Trigonal Mg2Sc3GaO8 from first principles

Mg2Sc3GaO8 was built from ZnGa2O4 (Fd-3m) by replacing 75% of the Ga by Sc in an ordered pattern, then replacing Zn by Mg.

Structure relaxed by PBE in a DFT program. Also run on that structure: the hybrid HSE06. Relaxed separately: the machine-learned potential SevenNet-0 and r2SCAN.

Computing times, on virtual CPUs of a shared Intel Xeon (Granite Rapids) server
Method | k-points | One run
PBE | 6×6×6 | 74 s on 1 CPU
r2SCAN | 6×6×6 | 34 s on 1 CPU
HSE06 | 3×3×3 | 3.5 min on 1 CPU
SevenNet-0 | n/a | under 1 s on 1 CPU
One run is the wall time to compute the 14-atom cell from scratch, at fixed geometry with those k-points, plus any analysis of its bands, orbitals and charges, which differs between methods.

The crystal is trigonal (R-3m). Its primitive cell in fractional coordinates:
a, b, c = 6.127, 6.127, 6.127 Å; α, β, γ = 60.9°, 60.9°, 60.9°
O 0.3886 0.8478 0.3886
O 0.8614 0.8614 0.4022
O 0.865 0.865 0.865
O 0.4022 0.8614 0.8614
O 0.385 0.385 0.385
O 0.8478 0.3886 0.3886
O 0.8614 0.4022 0.8614
O 0.3886 0.3886 0.8478
Mg 0.9984 0.9984 0.9984
Mg 0.2516 0.2516 0.2516
Sc 0.625 0.625 0.125
Sc 0.625 0.125 0.625
Sc 0.125 0.625 0.625
Ga 0.625 0.625 0.625

Mg has 4 O at 1.99 to 2.04 Å; Sc has 6 O at 2.10 to 2.13 Å; Ga has 6 O at 2.06 Å.

Property | PBE | HSE06 | SevenNet-0 | r2SCAN
Band gap (eV) | 3.61 | 5.30 | n/a | 4.44
Formation energy (eV/atom) | −2.958 | n/a | −3.010 | −3.247
Volume per atom (Å³) | 11.85 | n/a | 11.91 | 11.55
Bulk modulus (GPa) | n/a | n/a | 143 | n/a
Harmonic-mean electron mass (m_e) | 0.394 | n/a | n/a | 0.420

In PBE the gap is direct; the valence edge is mainly O p.

At 0 K, SevenNet-0 finds no imaginary vibration at the zone centre.